Relaxed structures: FeAsCl

Films of FeAsCl with (010) faces were cut to different thicknesses. Each has the bulk's composition, and bare surfaces. Indices refer to the conventional cell of the ordered crystal (Pmn21). The in-plane lattice was held at the bulk's, and all atoms relaxed.

The (010) surface of FeAsCl (Pmn21), 5.7 Å film, relaxed in PBEsol (Quantum ESPRESSO) (doubtful):
6
Lattice="4.8529 0 0 0 3.3972 0 0 0 17.7289" pbc="T T F"
As 3.747 1.699 6.485
Fe 4.661 0 7.534
Cl 1.298 1.699 8.238
Cl 3.724 0 9.491
Fe 2.234 1.699 10.195
As 1.321 0 11.244

The (010) surface of FeAsCl (Pmn21), 11.4 Å film, relaxed in PBEsol (Quantum ESPRESSO) (doubtful):
12
Lattice="4.8529 0 0 0 3.3972 0 0 0 23.4499" pbc="T T F"
As 3.777 1.699 6.489
Fe 4.678 0 7.532
Cl 1.372 1.699 8.229
Cl 3.732 0 9.465
Fe 2.298 1.699 10.324
As 1.128 0 11.221
As 3.555 1.699 12.229
Fe 4.725 0 13.126
Cl 1.306 1.699 13.985
Cl 3.798 0 15.221
Fe 2.252 1.699 15.918
As 1.35 0 16.961

The (010) surface of FeAsCl (Pmn21), 17.2 Å film, relaxed in PBEsol (Quantum ESPRESSO) (doubtful):
18
Lattice="4.8529 0 0 0 3.3972 0 0 0 29.1708" pbc="T T F"
As 3.789 1.699 6.489
Fe 4.691 0 7.533
Cl 1.384 1.699 8.229
Cl 3.742 0 9.463
Fe 2.311 1.699 10.323
As 1.145 0 11.223
As 3.573 1.699 12.221
Fe 4.729 0 13.121
Cl 1.328 1.699 13.996
Cl 3.754 0 15.175
Fe 2.302 1.699 16.049
As 1.146 0 16.949
As 3.571 1.699 17.947
Fe 4.737 0 18.847
Cl 1.316 1.699 19.708
Cl 3.81 0 20.942
Fe 2.264 1.699 21.638
As 1.363 0 22.682

The (010) surface of FeAsCl (Pmn21), 22.9 Å film, relaxed in PBEsol (Quantum ESPRESSO) (doubtful):
24
Lattice="4.8529 0 0 0 3.3972 0 0 0 34.8918" pbc="T T F"
As 3.795 1.699 6.481
Fe 4.697 0 7.525
Cl 1.389 1.699 8.226
Cl 3.749 0 9.462
Fe 2.316 1.699 10.321
As 1.149 0 11.222
As 3.578 1.699 12.22
Fe 4.732 0 13.122
Cl 1.335 1.699 13.996
Cl 3.761 0 15.17
Fe 2.31 1.699 16.047
As 1.159 0 16.953
As 3.585 1.699 17.939
Fe 4.736 0 18.844
Cl 1.335 1.699 19.722
Cl 3.762 0 20.896
Fe 2.306 1.699 21.77
As 1.152 0 22.672
As 3.575 1.699 23.67
Fe 4.742 0 24.57
Cl 1.322 1.699 25.43
Cl 3.816 0 26.666
Fe 2.27 1.699 27.367
As 1.369 0 28.411
